Relaxed structures: TiCu2Al

The amount of V in TiCu2Al was varied, by putting it in place of one Ti atom in cells of 32 and 16 atoms. In each cell the atoms and the lattice relaxed.

V substituting for Ti in TiCu2Al (Fm-3m), 12.5% V, spin-polarized, relaxed in r2SCAN (our DFT code):
{"group": "Fm-3m", "cell": {"a": 11.951}, "sites": [["Al", "8c", 0.25, 0.25, 0.25], ["Al", "24e", 0, 0, 0.2485], ["Cu", "32f", 0.1252, 0.1252, 0.3748], ["Cu", "32f", 0.1258, 0.1258, 0.1258], ["Ti", "4b", 0, 0, 0.5], ["Ti", "24d", 0, 0.25, 0.25], ["V", "4a", 0, 0, 0]]}

V substituting for Ti in TiCu2Al (Fm-3m), 12.5% V, spin-polarized, relaxed in PBEsol (VASP):
{"group": "Fm-3m", "cell": {"a": 11.901}, "sites": [["Al", "8c", 0.25, 0.25, 0.25], ["Al", "24e", 0, 0, 0.2489], ["Cu", "32f", 0.1244, 0.1244, 0.1244], ["Cu", "32f", 0.125, 0.125, 0.375], ["Ti", "4b", 0, 0, 0.5], ["Ti", "24d", 0, 0.25, 0.25], ["V", "4a", 0, 0, 0]]}

V substituting for Ti in TiCu2Al (Fm-3m), 12.5% V, spin-polarized, relaxed in GAM (VASP):
{"group": "Fm-3m", "cell": {"a": 12.116}, "sites": [["Al", "8c", 0.25, 0.25, 0.25], ["Al", "24e", 0, 0, 0.2494], ["Cu", "32f", 0.1251, 0.1251, 0.3749], ["Cu", "32f", 0.1251, 0.1251, 0.1251], ["Ti", "4b", 0, 0, 0.5], ["Ti", "24d", 0, 0.25, 0.25], ["V", "4a", 0, 0, 0]]}

V substituting for Ti in TiCu2Al (Fm-3m), 12.5% V, spin-polarized, relaxed in HSE06 (our DFT code):
{"group": "Fm-3m", "cell": {"a": 12.017}, "sites": [["Al", "8c", 0.25, 0.25, 0.25], ["Al", "24e", 0, 0, 0.2484], ["Cu", "32f", 0.1256, 0.1256, 0.3744], ["Cu", "32f", 0.1264, 0.1264, 0.1264], ["Ti", "4b", 0, 0, 0.5], ["Ti", "24d", 0, 0.25, 0.25], ["V", "4a", 0, 0, 0]]}

V substituting for Ti in TiCu2Al (Fm-3m), 25% V, spin-polarized, relaxed in r2SCAN (our DFT code):
{"group": "Pm-3m", "cell": {"a": 5.972}, "sites": [["Al", "1b", 0.5, 0.5, 0.5], ["Al", "3d", 0, 0, 0.5], ["Cu", "8g", 0.2518, 0.2518, 0.2518], ["Ti", "3c", 0, 0.5, 0.5], ["V", "1a", 0, 0, 0]]}

V substituting for Ti in TiCu2Al (Fm-3m), 25% V, spin-polarized, relaxed in PBEsol (VASP):
{"group": "Pm-3m", "cell": {"a": 5.943}, "sites": [["Al", "1b", 0.5, 0.5, 0.5], ["Al", "3d", 0, 0, 0.5], ["Cu", "8g", 0.2493, 0.2493, 0.2493], ["Ti", "3c", 0, 0.5, 0.5], ["V", "1a", 0, 0, 0]]}

V substituting for Ti in TiCu2Al (Fm-3m), 25% V, spin-polarized, relaxed in GAM (VASP):
{"group": "Pm-3m", "cell": {"a": 6.055}, "sites": [["Al", "1b", 0.5, 0.5, 0.5], ["Al", "3d", 0, 0, 0.5], ["Cu", "8g", 0.2501, 0.2501, 0.2501], ["Ti", "3c", 0, 0.5, 0.5], ["V", "1a", 0, 0, 0]]}

V substituting for Ti in TiCu2Al (Fm-3m), 25% V, spin-polarized, relaxed in LDA (Quantum ESPRESSO) (doubtful):
{"group": "Pm-3m", "cell": {"a": 5.869}, "sites": [["Al", "1b", 0.5, 0.5, 0.5], ["Al", "3d", 0, 0, 0.5], ["Cu", "8g", 0.2477, 0.2477, 0.2477], ["Ti", "3c", 0, 0.5, 0.5], ["V", "1a", 0, 0, 0]]}

V substituting for Ti in TiCu2Al (Fm-3m), 25% V, spin-polarized, relaxed in SCAN (VASP):
{"group": "Pm-3m", "cell": {"a": 5.941}, "sites": [["Al", "1b", 0.5, 0.5, 0.5], ["Al", "3d", 0, 0, 0.5], ["Cu", "8g", 0.2522, 0.2522, 0.2522], ["Ti", "3c", 0, 0.5, 0.5], ["V", "1a", 0, 0, 0]]}

V substituting for Ti in TiCu2Al (Fm-3m), 25% V, spin-polarized, relaxed in HSE06 (our DFT code):
{"group": "Pm-3m", "cell": {"a": 6.009}, "sites": [["Al", "1b", 0.5, 0.5, 0.5], ["Al", "3d", 0, 0, 0.5], ["Cu", "8g", 0.2537, 0.2537, 0.2537], ["Ti", "3c", 0, 0.5, 0.5], ["V", "1a", 0, 0, 0]]}
